Relaxed structures from a DFT study of interstitial As in Sc2O3 (Ia-3)

They can include metastable forms and reference structures, such as a clean host or a free molecule. Learned potentials proposed many of the starting structures, and made any amorphous part.

A periodic cell (AsO48Sc32, charge -3), relaxed in r2SCAN:
81
Lattice="0 0 -9.8336 0 9.8336 0 9.8336 0 0" pbc="T T T"
Sc 0.111 0.111 -9.728
O 3.976 1.505 -9.55
O 6.287 3.629 -8.941
O 1.382 6.242 -8.944
O 8.472 8.608 -8.905
O 3.585 4.286 -8.691
O 5.838 6.333 -8.598
O 4.006 8.434 -8.559
O 6.242 0.894 -8.46
O 8.838 1.418 -8.524
O 8.45 5.994 -8.44
O 1.318 8.839 -8.424
O 0.279 3.983 -8.325
Sc 4.788 2.416 -7.814
As 2.128 2.132 -7.702
Sc 9.825 7.375 -7.726
Sc 2.023 4.785 -7.424
Sc 6.972 4.918 -7.435
Sc 7.714 9.821 -7.368
Sc 2.826 9.635 -7.253
Sc 9.629 2.59 -7.016
Sc 4.905 7.298 -7.032
O 4.289 1.15 -6.256
O 5.775 3.509 -6.277
O 3.562 5.772 -6.333
O 6.228 8.799 -6.343
O 8.37 4.08 -6.215
O 0.9 6.287 -6.21
O 8.867 8.406 -6.186
O 1.516 0.279 -5.856
O 6.268 6.166 -5.876
O 8.438 1.279 -5.836
O 3.624 8.372 -5.761
O 1.152 3.586 -5.55
Sc 2.415 2.025 -5.05
Sc 4.85 4.85 -4.992
Sc 7.301 2.805 -4.934
Sc 9.744 4.936 -4.894
Sc 2.407 6.971 -4.923
Sc 7.368 7.672 -4.933
Sc 4.946 9.743 -4.903
Sc 9.791 9.79 -4.824
O 3.511 3.563 -4.063
O 6.336 1.242 -4.002
O 8.382 6.206 -3.924
O 1.4 8.448 -3.847
O 3.965 6.266 -3.674
O 3.631 0.898 -3.552
O 0.896 1.381 -3.6
O 8.798 3.498 -3.613
O 6.167 3.964 -3.573
O 5.915 8.381 -3.634
O 1.243 5.838 -3.505
O 8.544 8.823 -3.475
Sc 4.92 2.405 -2.869
Sc 9.832 7.375 -2.754
Sc 7.087 -0.001 -2.465
Sc 2.805 4.904 -2.54
Sc 7.674 4.907 -2.471
Sc 2.114 9.823 -2.466
Sc 4.908 7.367 -2.168
Sc 9.822 2.472 -2.129
O 4.079 3.621 -1.468
O 6.206 5.915 -1.459
O 8.607 0.937 -1.369
O 5.991 1.396 -1.388
O 1.28 4.005 -1.4
O 3.654 8.866 -1.435
O 8.824 6.365 -1.294
O 0.935 8.471 -1.232
O 1.416 1.315 -1.003
O 8.406 3.653 -0.972
O 3.499 6.226 -1.041
O 6.366 8.544 -1.017
Sc 2.588 2.821 -0.208
Sc 4.938 4.945 -0.097
Sc 7.374 2.114 -0.016
Sc 9.792 5.015 -0.049
Sc 7.376 7.085 -0.007
Sc 2.473 7.712 -0.019
Sc 5.015 9.788 -0.047

A periodic cell (AsO48Sc32, charge -1), relaxed in r2SCAN:
81
Lattice="0 0 -9.8336 0 9.8336 0 9.8336 0 0" pbc="T T T"
Sc 4.918 -0.001 -9.818
Sc 0.023 0.052 -9.803
Sc 7.4 2.087 -9.78
Sc 2.446 2.824 -9.81
Sc 9.826 4.915 -9.779
Sc 7.371 7.032 -9.812
O 6.243 3.578 -8.96
O 1.377 6.257 -8.959
O 3.516 1.28 -8.873
O 8.46 8.564 -8.9
O 5.82 6.307 -8.59
O 8.92 1.387 -8.488
O 0.922 3.566 -8.544
O 3.664 4.009 -8.525
O 3.997 8.427 -8.523
O 1.335 8.936 -8.463
O 6.206 0.916 -8.403
O 8.549 5.9 -8.288
Sc 0.066 7.477 -7.822
Sc 4.852 2.438 -7.718
Sc 6.867 4.85 -7.494
Sc 2.237 4.981 -7.442
Sc 7.734 9.828 -7.358
Sc 2.831 9.813 -7.329
Sc 4.947 7.384 -7.017
Sc 0.123 2.487 -6.929
O 8.365 3.897 -6.523
O 1.296 0.836 -6.253
O 3.715 5.897 -6.318
O 1.022 6.382 -6.287
O 6.205 8.898 -6.27
O 4.021 1.315 -6.197
O 2.042 3.471 -6.241
O 5.792 3.502 -6.229
O 8.874 8.279 -6.17
O 6.467 6.173 -5.876
O 8.41 1.207 -5.846
O 3.547 8.521 -5.823
Sc 9.118 5.589 -5.659
Sc 7.349 2.737 -4.963
Sc 2.452 2.041 -4.854
Sc 4.933 4.887 -4.909
Sc 2.466 7.013 -4.851
Sc 4.889 9.83 -4.883
Sc 9.824 9.804 -4.871
Sc 7.289 7.807 -4.837
As 0.568 3.703 -4.587
O 6.299 1.275 -3.966
O 3.634 3.588 -3.977
O 1.401 8.561 -4.006
O 8.381 6.245 -3.907
O 4.053 6.273 -3.641
O 5.818 8.468 -3.572
O 3.635 0.915 -3.473
O 0.864 1.181 -3.472
O 8.713 3.317 -3.51
O 6.228 3.978 -3.535
O 8.502 8.906 -3.496
O 1.435 6.163 -3.262
Sc 4.939 2.462 -2.801
Sc 0.003 7.392 -2.738
Sc 2.728 4.848 -2.532
Sc 7.025 0.021 -2.413
Sc 7.743 4.88 -2.431
Sc 2.105 9.791 -2.434
Sc 4.911 7.34 -2.097
Sc 0.042 2.436 -2.045
O 6.227 5.847 -1.409
O 3.654 8.873 -1.37
O 8.543 0.928 -1.331
O 5.867 1.387 -1.255
O 3.951 3.486 -1.307
O 1.273 3.99 -1.317
O 0.934 8.469 -1.254
O 8.871 6.309 -1.229
O 3.531 6.187 -0.958
O 1.421 1.291 -0.882
O 8.443 3.626 -0.867
O 6.318 8.536 -0.906
Sc 4.897 4.891 -0.096
Sc 2.485 7.723 -0.031

A periodic cell (AsO48Sc32, charge +1), relaxed in r2SCAN:
81
Lattice="0 0 -9.8336 0 9.8336 0 9.8336 0 0" pbc="T T T"
Sc 7.393 2.076 -9.83
Sc 2.459 2.793 -9.813
Sc 0.012 4.895 -9.783
Sc 7.376 7.022 -9.803
Sc 4.923 9.816 -9.826
O 6.256 3.562 -8.958
O 3.533 1.264 -8.884
O 1.416 6.216 -8.923
O 8.472 8.548 -8.902
O 5.847 6.266 -8.558
O 8.907 1.366 -8.537
O 0.948 3.513 -8.524
O 3.639 3.962 -8.452
O 4.007 8.409 -8.532
O 1.345 8.947 -8.492
O 6.219 0.898 -8.422
O 8.583 5.867 -8.227
Sc 0.104 7.48 -7.844
Sc 4.89 2.409 -7.724
Sc 6.908 4.801 -7.491
Sc 2.164 4.93 -7.403
Sc 2.83 9.82 -7.358
Sc 7.719 9.795 -7.376
Sc 0.017 2.405 -7.043
Sc 4.946 7.365 -7.032
O 8.473 3.878 -6.4
O 1.289 0.882 -6.29
O 3.702 5.853 -6.308
O 1.032 6.391 -6.279
O 6.194 8.89 -6.28
O 3.97 1.367 -6.191
O 5.826 3.492 -6.227
O 8.874 8.218 -6.168
O 1.534 3.549 -5.979
O 8.446 1.205 -5.864
O 6.527 6.155 -5.878
O 3.542 8.527 -5.846
Sc 9.008 5.733 -5.744
Sc 4.886 0.013 -4.899
Sc 2.465 2.072 -4.859
Sc 7.349 2.742 -4.944
Sc 4.971 4.898 -4.905
Sc 2.506 7.032 -4.9
Sc 0.014 9.774 -4.908
Sc 7.263 7.833 -4.814
As 0.652 4.256 -4.266
O 6.304 1.266 -3.975
O 3.625 3.604 -4.01
O 1.393 8.511 -3.97
O 8.352 6.269 -3.888
O 0.909 1.286 -3.613
O 8.777 3.377 -3.563
O 4.029 6.278 -3.63
O 5.796 8.483 -3.575
O 3.628 0.931 -3.495
O 6.232 3.959 -3.524
O 8.528 8.912 -3.504
O 1.355 5.966 -3.384
Sc 4.946 2.444 -2.806
Sc 9.809 7.39 -2.75
Sc 2.835 4.85 -2.457
Sc 2.116 9.797 -2.457
Sc 7.028 0.015 -2.422
Sc 7.712 4.889 -2.413
Sc 0.056 2.446 -2.08
Sc 4.923 7.348 -2.09
O 8.559 0.936 -1.379
O 6.213 5.834 -1.375
O 3.645 8.872 -1.383
O 5.868 1.372 -1.274
O 3.976 3.484 -1.295
O 1.302 3.998 -1.298
O 0.941 8.442 -1.278
O 8.887 6.296 -1.213
O 3.54 6.182 -0.95
O 1.421 1.279 -0.944
O 8.46 3.62 -0.888
O 6.329 8.521 -0.909
Sc 0.018 0.023 -0.023
Sc 4.892 4.887 -0.036
Sc 2.495 7.715 -0.029

A periodic cell (AsO48Sc32, charge +3), relaxed in r2SCAN:
81
Lattice="0 0 -9.8336 0 9.8336 0 9.8336 0 0" pbc="T T T"
Sc 7.389 2.064 -9.828
Sc 2.482 2.778 -9.785
Sc 0.023 4.869 -9.788
Sc 7.378 7.018 -9.792
Sc 4.939 9.802 -9.812
O 6.244 3.541 -8.975
O 3.545 1.255 -8.876
O 1.431 6.198 -8.929
O 8.488 8.549 -8.912
O 5.84 6.253 -8.56
O 8.911 1.367 -8.53
O 4.015 8.402 -8.522
O 1.366 8.964 -8.507
O 6.23 0.891 -8.415
O 0.977 3.524 -8.436
O 3.637 3.964 -8.422
O 8.564 5.885 -8.225
Sc 0.156 7.51 -7.893
Sc 4.891 2.386 -7.73
Sc 6.859 4.751 -7.521
Sc 2.154 4.955 -7.397
Sc 2.843 9.817 -7.362
Sc 7.724 9.781 -7.373
Sc 9.81 2.382 -7.031
Sc 4.959 7.362 -7.029
O 8.443 3.899 -6.424
O 1.304 0.918 -6.284
O 3.706 5.825 -6.291
O 1.008 6.413 -6.308
O 6.192 8.9 -6.265
O 3.973 1.37 -6.186
O 5.821 3.476 -6.208
O 8.857 8.215 -6.188
Sc 8.76 5.98 -5.991
O 6.527 6.177 -5.893
O 8.46 1.202 -5.837
O 3.542 8.518 -5.842
O 1.388 3.618 -5.628
Sc 7.355 2.754 -4.966
Sc 4.895 0.015 -4.899
Sc 4.965 4.886 -4.879
Sc 2.525 7.02 -4.941
Sc 0.039 9.778 -4.897
Sc 2.518 2.011 -4.848
Sc 7.232 7.883 -4.762
As 0.308 4.601 -4.613
O 6.332 1.27 -3.976
O 3.594 3.588 -3.967
O 8.33 6.298 -3.91
O 1.384 8.426 -3.941
O 0.952 1.315 -3.6
O 9.129 3.521 -3.628
O 3.99 6.274 -3.615
O 5.778 8.496 -3.552
O 3.645 0.913 -3.481
O 6.317 3.93 -3.535
O 1.292 5.614 -3.532
O 8.545 8.919 -3.487
Sc 4.967 2.424 -2.79
Sc 9.787 7.386 -2.765
Sc 7.022 0.015 -2.397
Sc 2.898 4.835 -2.401
Sc 7.722 4.93 -2.393
Sc 2.128 9.775 -2.435
Sc 4.924 7.35 -2.075
Sc 0.07 2.39 -2.021
O 8.565 0.935 -1.38
O 6.222 5.828 -1.378
O 3.651 8.865 -1.373
O 5.874 1.362 -1.267
O 3.993 3.468 -1.272
O 1.319 3.955 -1.326
O 0.941 8.41 -1.281
O 8.916 6.28 -1.212
O 1.437 1.261 -0.923
O 8.468 3.603 -0.928
O 3.537 6.175 -0.947
O 6.336 8.51 -0.903
Sc 0.02 0.013 -0.026
Sc 4.89 4.886 -0.024
Sc 2.52 7.719 -0.027

A periodic cell (AsO48Sc32, charge +5), relaxed in r2SCAN:
81
Lattice="0 0 -9.8336 0 9.8336 0 9.8336 0 0" pbc="T T T"
O 6.288 3.674 -8.951
O 3.516 1.307 -8.905
O 1.41 6.195 -8.86
O 8.861 1.408 -8.554
O 3.887 8.444 -8.591
O 8.107 8.495 -8.648
O 0.95 3.511 -8.534
O 3.638 4.025 -8.474
O 6.098 6.638 -8.492
O 1.241 8.949 -8.461
O 6.159 1.03 -8.444
O 8.495 6.098 -8.106
Sc 4.853 2.49 -7.731
Sc 0.301 7.379 -7.645
Sc 2.785 0.058 -7.399
Sc 7.646 0.302 -7.368
Sc 7.103 4.615 -7.382
Sc 2.129 4.857 -7.35
As 7.375 7.372 -7.374
Sc 4.615 7.366 -7.103
Sc 0.063 2.426 -7.018
O 6.256 8.65 -6.64
O 1.277 0.89 -6.275
O 8.589 3.885 -6.304
O 3.675 5.798 -6.289
O 8.651 8.111 -6.256
O 3.965 1.403 -6.216
O 5.888 3.507 -6.194
O 1.029 6.304 -6.158
O 6.64 6.253 -6.097
O 3.507 8.554 -5.89
O 8.463 1.24 -5.798
O 1.4 3.608 -5.844
Sc 4.835 0.035 -4.888
Sc 2.452 2.107 -4.911
Sc 7.399 2.784 -4.858
Sc 4.888 4.836 -4.881
Sc 0.027 4.886 -4.887
Sc 2.489 7.017 -4.854
Sc 0.036 0.028 -4.833
Sc 7.368 7.644 -4.617
O 6.276 1.276 -4.026
O 3.542 3.624 -3.99
O 1.405 8.531 -3.965
O 8.444 6.159 -3.885
O 5.8 8.461 -3.676
O 0.926 1.375 -3.624
O 8.904 3.514 -3.608
O 4.023 6.275 -3.638
O 3.624 0.926 -3.541
O 6.216 3.966 -3.511
O 1.307 5.844 -3.515
O 8.554 8.859 -3.509
Sc 4.914 2.451 -2.81
Sc 0.057 7.35 -2.784
Sc 2.105 0.004 -2.454
Sc 7.019 0.064 -2.49
Sc 2.807 4.91 -2.464
Sc 7.732 4.853 -2.425
Sc 0.003 2.463 -2.107
Sc 4.859 7.398 -2.131
O 8.534 0.95 -1.404
O 1.292 3.988 -1.375
O 6.195 5.889 -1.406
O 3.609 8.905 -1.401
O 5.845 1.4 -1.307
O 3.99 3.539 -1.293
O 0.893 8.473 -1.278
O 8.95 6.289 -1.238
O 3.512 6.215 -0.952
O 6.307 8.59 -1.03
O 1.375 1.29 -0.925
O 8.474 3.638 -0.89
Sc 7.381 7.103 -0.297
Sc 7.352 2.13 -0.058
Sc 4.88 4.886 -0.082
Sc 2.427 7.731 -0.064
Sc 4.888 0.028 -0.029
Sc 0.029 0.079 -0.036
Sc 2.462 2.808 -0.004
Sc 0.082 4.88 -0.029

A periodic cell (AsO48Sc32, charge -2, atomic moments summing to 0.8 μB), relaxed in r2SCAN:
81
Lattice="0 0 -9.8336 0 9.8336 0 9.8336 0 0" pbc="T T T"
Sc 0.104 0.099 -9.741
O 3.82 1.462 -9.313
O 6.296 3.626 -8.92
O 1.38 6.23 -8.945
O 8.471 8.596 -8.906
O 3.598 4.279 -8.694
O 5.849 6.33 -8.593
O 4.001 8.422 -8.553
O 6.226 0.912 -8.453
O 8.833 1.404 -8.53
O 0.362 3.909 -8.381
O 8.467 5.965 -8.449
O 1.314 8.833 -8.425
As 2.16 2.096 -7.78
Sc 4.865 2.435 -7.759
Sc 9.824 7.369 -7.726
Sc 2.047 4.804 -7.443
Sc 6.985 4.931 -7.427
Sc 7.71 9.808 -7.372
Sc 2.82 9.623 -7.251
Sc 9.611 2.57 -7.025
Sc 4.913 7.299 -7.032
O 3.578 5.775 -6.333
O 6.225 8.805 -6.334
O 4.274 1.171 -6.223
O 5.797 3.52 -6.249
O 8.399 4.052 -6.241
O 0.912 6.268 -6.223
O 8.872 8.408 -6.186
O 1.46 0.386 -5.912
O 6.279 6.17 -5.873
O 8.418 1.278 -5.844
O 3.614 8.389 -5.763
O 1.182 3.539 -5.682
Sc 2.45 2.009 -5.027
Sc 4.866 4.87 -4.973
Sc 7.309 2.803 -4.919
Sc 9.777 4.913 -4.906
Sc 2.413 6.971 -4.932
Sc 7.376 7.673 -4.926
Sc 4.957 9.74 -4.893
Sc 9.781 9.801 -4.825
O 3.508 3.574 -4.062
O 6.342 1.244 -3.972
O 8.415 6.195 -3.958
O 1.393 8.463 -3.881
O 3.968 6.28 -3.672
O 0.908 1.391 -3.604
O 8.822 3.501 -3.631
O 6.174 3.965 -3.56
O 5.917 8.381 -3.62
O 3.629 0.901 -3.548
O 1.261 5.828 -3.532
O 8.537 8.824 -3.467
Sc 4.922 2.41 -2.872
Sc 0.004 7.372 -2.771
Sc 2.816 4.919 -2.548
Sc 7.686 4.92 -2.482
Sc 2.102 9.825 -2.467
Sc 7.068 9.822 -2.444
Sc 4.905 7.377 -2.153
Sc 9.811 2.469 -2.131
O 6.211 5.918 -1.463
O 8.582 0.939 -1.371
O 4.066 3.594 -1.448
O 1.267 4.024 -1.435
O 3.641 8.886 -1.419
O 5.916 1.392 -1.343
O 8.826 6.367 -1.308
O 0.934 8.471 -1.245
O 1.41 1.332 -1.006
O 8.393 3.653 -0.983
O 3.506 6.222 -1.036
O 6.332 8.553 -0.978
Sc 2.546 2.887 -0.234
Sc 4.955 4.947 -0.095
Sc 9.781 5.01 -0.053
Sc 7.37 2.112 -0.019
Sc 7.377 7.084 -0.01
Sc 2.467 7.708 -0.019
Sc 4.974 9.807 -0.028

A periodic cell (AsO48Sc32, atomic moments summing to 0.7 μB), relaxed in r2SCAN:
81
Lattice="0 0 -9.8336 0 9.8336 0 9.8336 0 0" pbc="T T T"
Sc 0.021 0.033 -9.826
Sc 7.396 2.079 -9.799
Sc 2.454 2.809 -9.817
Sc 0.001 4.905 -9.791
Sc 7.373 7.028 -9.805
Sc 4.921 9.824 -9.818
O 6.251 3.57 -8.957
O 1.392 6.242 -8.956
O 3.523 1.272 -8.876
O 8.465 8.558 -8.897
O 0.929 3.541 -8.551
O 5.832 6.288 -8.575
O 8.925 1.381 -8.501
O 3.656 3.983 -8.494
O 4.001 8.421 -8.523
O 1.339 8.944 -8.472
O 6.216 0.907 -8.407
O 8.564 5.882 -8.257
Sc 0.084 7.476 -7.837
Sc 4.87 2.421 -7.721
Sc 6.883 4.829 -7.493
Sc 2.219 4.974 -7.443
Sc 7.731 9.813 -7.36
Sc 2.83 9.819 -7.335
Sc 0.072 2.454 -6.991
Sc 4.95 7.381 -7.021
O 8.416 3.885 -6.468
O 1.287 0.871 -6.258
O 3.715 5.88 -6.316
O 1.028 6.386 -6.294
O 6.202 8.9 -6.269
O 3.993 1.345 -6.189
O 1.841 3.52 -6.155
O 5.808 3.497 -6.228
O 8.875 8.246 -6.168
O 8.435 1.216 -5.851
O 6.5 6.165 -5.879
O 3.544 8.525 -5.831
Sc 9.065 5.67 -5.71
Sc 7.333 2.737 -4.953
Sc 4.882 0.004 -4.888
Sc 4.946 4.895 -4.907
Sc 2.477 7.01 -4.868
Sc 9.831 9.779 -4.884
Sc 2.453 2.06 -4.841
Sc 7.275 7.819 -4.821
As 0.58 3.895 -4.469
O 6.298 1.271 -3.968
O 3.621 3.603 -3.986
O 1.401 8.54 -3.991
O 8.369 6.249 -3.905
O 4.054 6.281 -3.635
O 5.808 8.477 -3.569
O 3.63 0.926 -3.479
O 0.883 1.219 -3.536
O 8.732 3.339 -3.523
O 6.226 3.97 -3.531
O 8.512 8.905 -3.496
O 1.408 6.083 -3.321
Sc 4.937 2.456 -2.799
Sc 0.003 7.376 -2.749
Sc 2.775 4.872 -2.495
Sc 7.026 0.018 -2.414
Sc 7.73 4.886 -2.421
Sc 2.107 9.791 -2.444
Sc 0.043 2.428 -2.053
Sc 4.919 7.346 -2.088
O 6.222 5.841 -1.393
O 3.651 8.877 -1.375
O 8.55 0.928 -1.346
O 5.867 1.382 -1.26
O 3.962 3.49 -1.302
O 1.285 3.986 -1.322
O 0.939 8.455 -1.264
O 8.874 6.304 -1.223
O 3.537 6.187 -0.952
O 1.419 1.281 -0.908
O 8.448 3.62 -0.875
O 6.324 8.53 -0.904
Sc 4.898 4.887 -0.07
Sc 2.493 7.724 -0.031

A periodic cell (AsO48Sc32, charge +2, atomic moments summing to 0.7 μB), relaxed in r2SCAN:
81
Lattice="0 0 -9.8336 0 9.8336 0 9.8336 0 0" pbc="T T T"
Sc 7.384 2.067 -9.822
Sc 2.466 2.785 -9.816
Sc 0.018 4.888 -9.796
Sc 7.377 7.021 -9.799
Sc 4.927 9.812 -9.824
O 6.253 3.553 -8.958
O 3.534 1.263 -8.889
O 1.422 6.21 -8.925
O 8.482 8.542 -8.9
O 5.852 6.259 -8.553
O 8.906 1.363 -8.533
O 0.956 3.514 -8.521
O 4.014 8.406 -8.53
O 1.354 8.946 -8.498
O 6.22 0.892 -8.419
O 3.635 3.961 -8.444
O 8.582 5.869 -8.211
Sc 0.124 7.487 -7.857
Sc 4.89 2.404 -7.731
Sc 6.895 4.782 -7.499
Sc 2.158 4.928 -7.4
Sc 2.84 9.813 -7.367
Sc 7.719 9.788 -7.376
Sc 0.011 2.396 -7.043
Sc 4.952 7.363 -7.032
O 8.484 3.9 -6.378
O 1.294 0.878 -6.295
O 3.7 5.848 -6.302
O 1.008 6.368 -6.268
O 6.2 8.887 -6.27
O 3.982 1.359 -6.198
O 5.826 3.486 -6.22
O 8.873 8.203 -6.169
O 8.451 1.207 -5.86
O 1.505 3.552 -5.912
O 6.541 6.157 -5.879
Sc 8.908 5.833 -5.843
O 3.546 8.523 -5.847
Sc 4.898 0.008 -4.9
Sc 2.504 2.03 -4.892
Sc 7.353 2.748 -4.941
Sc 4.956 4.89 -4.899
Sc 2.512 7.032 -4.908
Sc 0.021 9.786 -4.899
Sc 7.255 7.844 -4.795
As 0.553 4.356 -4.364
O 6.31 1.271 -3.974
O 3.559 3.613 -3.989
O 1.395 8.508 -3.962
O 8.373 6.256 -3.909
O 0.929 1.351 -3.622
O 8.842 3.403 -3.564
O 4.03 6.286 -3.624
O 5.796 8.487 -3.565
O 3.636 0.925 -3.501
O 6.233 3.951 -3.526
O 8.532 8.913 -3.498
O 1.355 5.901 -3.414
Sc 4.939 2.438 -2.798
Sc 9.812 7.388 -2.759
Sc 2.12 9.805 -2.451
Sc 7.02 0.016 -2.415
Sc 2.878 4.881 -2.414
Sc 7.71 4.895 -2.405
Sc 4.93 7.357 -2.079
Sc 0.025 2.403 -2.038
O 8.553 0.924 -1.369
O 1.295 3.978 -1.362
O 6.218 5.834 -1.374
O 3.644 8.878 -1.385
O 5.863 1.373 -1.273
O 3.982 3.49 -1.284
O 0.944 8.433 -1.282
O 8.893 6.29 -1.218
O 1.416 1.271 -0.935
O 8.456 3.612 -0.887
O 3.549 6.188 -0.937
O 6.334 8.52 -0.903
Sc 0.019 0.011 -0.018
Sc 4.9 4.888 -0.022
Sc 2.504 7.722 -0.029

A periodic cell (AsO48Sc32, charge +4, atomic moments summing to 0.9 μB), relaxed in r2SCAN:
81
Lattice="0 0 -9.8336 0 9.8336 0 9.8336 0 0" pbc="T T T"
Sc 7.328 6.961 -9.828
O 3.455 1.295 -8.906
O 6.31 3.64 -8.902
O 1.381 6.276 -8.862
O 8.378 8.468 -8.852
As 1.113 1.111 -8.727
O 9.152 1.235 -8.61
O 1.231 9.15 -8.603
O 6.276 0.976 -8.459
O 0.934 3.453 -8.545
O 3.635 4.008 -8.471
O 5.852 6.309 -8.535
O 3.958 8.444 -8.514
O 8.559 5.818 -8.428
Sc 4.949 2.489 -7.712
Sc 9.773 7.306 -7.681
Sc 2.126 4.947 -7.351
Sc 7.006 4.927 -7.365
Sc 7.712 9.798 -7.325
Sc 2.985 9.758 -7.219
Sc 4.946 7.34 -7.006
Sc 9.757 2.621 -6.855
O 1.294 0.933 -6.385
O 8.512 4.046 -6.253
O 3.625 5.845 -6.311
O 6.22 8.895 -6.313
O 4.007 1.37 -6.205
O 5.846 3.529 -6.213
O 0.938 6.309 -6.199
O 8.909 8.454 -6.182
O 8.444 1.324 -5.882
O 6.315 6.208 -5.85
O 1.369 3.634 -5.832
O 3.587 8.512 -5.793
Sc 4.963 0 -4.888
Sc 9.805 0.001 -4.88
Sc 2.488 2.126 -4.891
Sc 7.343 2.832 -4.894
Sc 4.927 4.926 -4.914
Sc -0.001 4.951 -4.877
Sc 2.475 7.006 -4.913
Sc 7.375 7.708 -4.905
O 6.309 1.304 -3.988
O 3.529 3.626 -3.994
O 8.438 6.204 -3.97
O 1.413 8.558 -4.019
O 0.977 1.381 -3.563
O 8.897 3.526 -3.62
O 3.989 6.312 -3.63
O 5.87 8.438 -3.635
O 3.641 0.939 -3.529
O 6.21 3.989 -3.526
O 1.305 5.851 -3.532
O 8.563 8.908 -3.479
Sc 0.012 7.325 -2.878
Sc 4.929 2.474 -2.834
Sc 6.962 0.012 -2.514
Sc 2.831 4.944 -2.498
Sc 7.71 4.935 -2.464
Sc 2.158 9.775 -2.534
Sc 9.798 2.513 -2.127
Sc 4.935 7.375 -2.131
O 8.469 0.986 -1.462
O 1.324 3.956 -1.396
O 6.205 5.87 -1.402
O 0.988 8.377 -1.371
O 3.656 8.908 -1.386
O 5.82 1.411 -1.28
O 4.046 3.586 -1.327
O 8.91 6.36 -1.277
O 8.453 3.656 -0.932
O 3.526 6.22 -0.944
O 6.361 8.562 -0.932
O 1.237 1.228 -0.688
Sc 9.419 9.418 -0.42
Sc 7.308 2.159 -0.065
Sc 2.619 2.984 -0.082
Sc 0.001 4.957 -0.035
Sc 4.953 4.963 -0.007
Sc 2.514 7.712 -0.041
Sc 4.958 9.803 -0.005

A periodic cell (AsO48Sc32, charge +3), relaxed in r2SCAN:
81
Lattice="0 0 -9.8336 0 9.8336 0 9.8336 0 0" pbc="T T T"
O 3.521 1.28 -8.908
O 6.271 3.603 -8.941
O 1.371 6.221 -8.865
O 8.44 8.527 -8.936
O 8.902 1.383 -8.569
O 0.926 3.519 -8.586
O 5.819 6.288 -8.551
O 6.206 0.925 -8.461
O 8.513 5.782 -8.54
O 3.969 8.431 -8.549
O 1.294 8.915 -8.481
O 3.617 3.962 -8.447
Sc 0 7.492 -7.881
Sc 4.906 2.418 -7.749
Sc 6.875 4.895 -7.517
Sc 7.73 0.035 -7.401
Sc 2.114 4.868 -7.436
Sc 2.817 9.825 -7.401
Sc 0.058 2.391 -7.079
Sc 4.862 7.372 -7.025
O 1.287 0.908 -6.333
O 3.52 5.871 -6.303
O 6.205 8.909 -6.317
O 4 1.367 -6.226
O 5.889 3.525 -6.247
O 8.948 8.521 -6.245
O 8.662 4.153 -6.142
O 0.736 6.118 -6.093
As 8.771 5.953 -5.981
O 8.454 1.375 -5.899
O 1.479 3.526 -5.91
O 3.513 8.543 -5.854
O 6.208 6.22 -5.804
Sc 4.899 0.01 -4.927
Sc 9.824 0.032 -4.911
Sc 2.521 2.018 -4.933
Sc 7.32 2.781 -4.892
Sc 4.864 4.886 -4.932
Sc 2.506 7.05 -4.863
Sc 7.237 7.855 -4.923
Sc 0.462 4.435 -4.457
O 8.61 6.064 -4.177
O 6.309 1.279 -3.988
O 3.454 3.617 -3.971
O 1.379 8.56 -3.996
O 0.949 1.443 -3.641
O 8.845 3.414 -3.551
O 3.99 6.307 -3.632
O 5.815 8.459 -3.628
O 8.509 8.838 -3.551
O 3.643 0.914 -3.527
O 6.169 3.969 -3.543
O 1.372 5.886 -3.439
Sc 4.903 2.436 -2.8
Sc 0.029 7.409 -2.808
Sc 2.12 9.83 -2.463
Sc 7.679 4.84 -2.417
Sc 2.877 4.907 -2.398
Sc 7.008 9.822 -2.447
Sc 4.908 7.377 -2.104
Sc 9.819 2.374 -2.041
O 1.279 3.945 -1.468
O 8.528 0.893 -1.391
O 6.187 5.829 -1.407
O 8.856 6.279 -1.397
O 3.617 8.881 -1.4
O 5.848 1.372 -1.303
O 3.98 3.499 -1.28
O 0.932 8.423 -1.306
O 6.298 8.525 -0.951
O 1.395 1.254 -0.941
O 8.421 3.61 -0.933
O 3.529 6.203 -0.922
Sc 0.007 4.905 -0.058
Sc 7.356 7.002 -0.056
Sc 9.831 -0.001 -0.033
Sc 7.356 2.08 -0.017
Sc 2.457 2.775 -0.02
Sc 4.885 4.9 -0.026
Sc 2.474 7.724 -0.015
Sc 4.909 9.818 -0.009
